Relaxed structures: Ba6Ni5O15

In Ba6Ni5O15, every O atom was replaced by S or Se. Each began in the structure of Ba6Ni5O15, and the atoms and the lattice relaxed within its symmetry.

Ba6Ni5S15 (R32), relaxed in PBEsol:
{"group": "R32", "cell": {"a": 11.322, "c": 15.157}, "sites": [["Ba", "9d", 0, 0.6331, 0], ["Ba", "9e", 0, 0.3323, 0.5], ["Ni", "3a", 0, 0, 0], ["Ni", "6c", 0, 0, 0.2103], ["Ni", "6c", 0, 0, 0.4059], ["S", "9e", 0, 0.841, 0.5], ["S", "18f", 0.0148, 0.1632, 0.6887], ["S", "18f", 0.0169, 0.8636, 0.1094]]}

Ba6Ni5Se15 (R32), relaxed in PBEsol:
{"group": "R32", "cell": {"a": 11.66, "c": 16.127}, "sites": [["Ba", "9d", 0, 0.63, 0], ["Ba", "9e", 0, 0.3363, 0.5], ["Ni", "3a", 0, 0, 0], ["Ni", "6c", 0, 0, 0.2124], ["Ni", "6c", 0, 0, 0.4068], ["Se", "9e", 0, 0.8359, 0.5], ["Se", "18f", 0.0131, 0.858, 0.1103], ["Se", "18f", 0.0166, 0.1681, 0.687]]}
